Cs2CuAsBr6 (Fm-3m)

The starting structure is that of Cs2AgBiBr6 (Fm-3m), with Bi replaced by As and Ag replaced by Cu.

The geometry is from PBE (VASP, 500 eV cutoff) under symmetry constraints. Single-point runs followed with the hybrid HSE06 (VASP) and rSCAN (VASP). Values from the machine-learned potential SevenNet-0 follow a separate relaxation.

Computing times, on virtual CPUs of a shared server
Method | k-points | One run
PBE (VASP) | 4×4×4 | 3.2 min on 1 CPU
rSCAN (VASP) | 4×4×4 | 8.9 min on 2 CPUs
HSE06 (VASP) | 2×2×2 | 11 min on 1 CPU
SevenNet-0 | n/a | under 1 s on 1 CPU
One run is the wall time to compute the 10-atom cell from scratch, at fixed geometry with those k-points, plus any analysis of its bands, orbitals and charges, which differs between methods.

A machine-learned potential finds that this structure, once disturbed, distorts and gains at least 42 meV per atom. The formation energy's elemental references include the Br2 molecule.

The crystal is cubic (Fm-3m). Its primitive cell in extended XYZ format, in Å:
10
Lattice="0 5.4124 5.4124 5.4124 0 5.4124 5.4124 5.4124 0" pbc="T T T"
Cu 5.412 5.412 5.412
As 0 0 0
Br 2.719 5.412 5.412
Br 5.412 5.412 2.719
Br 8.105 5.412 5.412
Br 5.412 2.719 5.412
Br 5.412 8.105 5.412
Br 5.412 5.412 8.105
Cs 8.119 8.119 8.119
Cs 2.706 2.706 2.706

Cu has 6 Br at 2.69 Å; As has 6 Br at 2.72 Å.

Property | Method and value
Band gap (eV) | PBE gives 0.23, HSE06 gives 1.08, rSCAN gives 0.41
Formation energy (eV/atom) | PBE gives −1.049, SevenNet-0 gives −1.071
Volume per atom (Å³) | PBE gives 31.71, SevenNet-0 gives 32.08
Highest TO phonon at Γ (cm⁻¹) | PBE gives 151, SevenNet-0 gives 160

At 0 K, PBE finds it unstable, with imaginary vibration at the zone centre (down to 36i cm⁻¹).